Relaxed structures: LiNbO3

The crystal structure of LiNbO3 was changed from P4mm to R-3 or R3c. The composition was held, and the atoms and the lattice relaxed within each structure's symmetry.

LiNbO3 (P4mm), relaxed in vdW-DF3-opt1 (Quantum ESPRESSO):
{"group": "P4mm", "cell": {"a": 3.897, "c": 4.093}, "sites": [["Li", "1a", 0, 0, 0.0219], ["Nb", "1b", 0.5, 0.5, 0.2965], ["O", "1b", 0.5, 0.5, 0.7342], ["O", "2c", 0, 0.5, 0.2083]]}

LiNbO3 (P4mm), relaxed in LAK (VASP):
{"group": "P4mm", "cell": {"a": 3.943, "c": 4.224}, "sites": [["Li", "1a", 0, 0, 0.0289], ["Nb", "1b", 0.5, 0.5, 0.3025], ["O", "1b", 0.5, 0.5, 0.7295], ["O", "2c", 0, 0.5, 0.2042]]}

LiNbO3 (R-3), relaxed in vdW-DF3-opt1 (Quantum ESPRESSO):
{"group": "R-3", "cell": {"a": 5.194, "c": 14.105}, "sites": [["Li", "6c", 0, 0, 0.1427], ["Nb", "6c", 0, 0, 0.3562], ["O", "18f", 0.0171, 0.3769, 0.9216]]}

LiNbO3 (R-3), relaxed in LAK (VASP):
{"group": "R-3", "cell": {"a": 5.278, "c": 14.334}, "sites": [["Li", "6c", 0, 0, 0.1438], ["Nb", "6c", 0, 0, 0.3581], ["O", "18f", 0.0171, 0.3773, 0.9211]]}

LiNbO3 (R3c), relaxed in vdW-DF3-opt1 (Quantum ESPRESSO):
{"group": "R3c", "cell": {"a": 5.125, "c": 13.844}, "sites": [["Li", "6a", 0, 0, 0.0007], ["Nb", "6a", 0, 0, 0.2826], ["O", "18b", 0.0109, 0.3767, 0.052]]}

LiNbO3 (R3c), relaxed in LAK (VASP):
{"group": "R3c", "cell": {"a": 5.194, "c": 14.128}, "sites": [["Li", "6a", 0, 0, 0.5], ["Nb", "6a", 0, 0, 0.281], ["O", "18b", 0.0112, 0.3742, 0.0528]]}
